Computed properties of Os2O2Br3Cl (C2)

Os2O2Br3Cl was derived from OsOCl2 (Immm) by replacing 75% of the Cl by Br in an ordered pattern.

Structure relaxed by r2SCAN+D3(BJ) in the program VASP.

Computing times, on virtual CPUs of a shared Intel Xeon server
Method | k-points | One run
r2SCAN+D3(BJ) (VASP) | 8×8×8 | 2.4 min on 8 CPUs
TM (VASP) | 8×8×8 | 3.1 min on 6 CPUs
One run is the wall time to compute the 8-atom cell from scratch, at fixed geometry with those k-points, plus any analysis of its bands, orbitals and charges, which differs between methods.

In a related crystal, the density of states within 0.4 eV of E_F still moved on a denser k-mesh. The formation energy's elemental references include the Br2 molecule. The density of states is a broadened average over interpolated bands, and can be 20% or more from the value at the Fermi level itself.

The crystal is monoclinic, C2 (No. 5), with a = 5.255 Å, b = 11.818 Å, c = 5.258 Å, β = 90.2°. Its sites are O 2a (0, 0.2518, 0), 2b (0, 0.7518, 1/2); Br 2a (0, 0.6094, 0), 2b (0, 0.1051, 1/2), 2a (0, 0.8962, 0); Cl 2b (0, 0.3832, 1/2); Os 4c (0.248, 0.2513, 0.252).

Formation energy (eV/atom): r2SCAN+D3(BJ) gives −0.732
Volume per atom (Å³): r2SCAN+D3(BJ) gives 20.41
Density of states within 0.4 eV of E_F (states/eV per atom): r2SCAN+D3(BJ) gives 0.26

It has no band gap in r2SCAN+D3(BJ), and the states at the Fermi level are mainly Os d and O p. Local-orbital LDA in the program SIESTA disagrees on the formation energy, giving −1.069 eV/atom. The hybrid HSE06+D3(BJ) in the program VASP has no result, as it failed a test of convergence.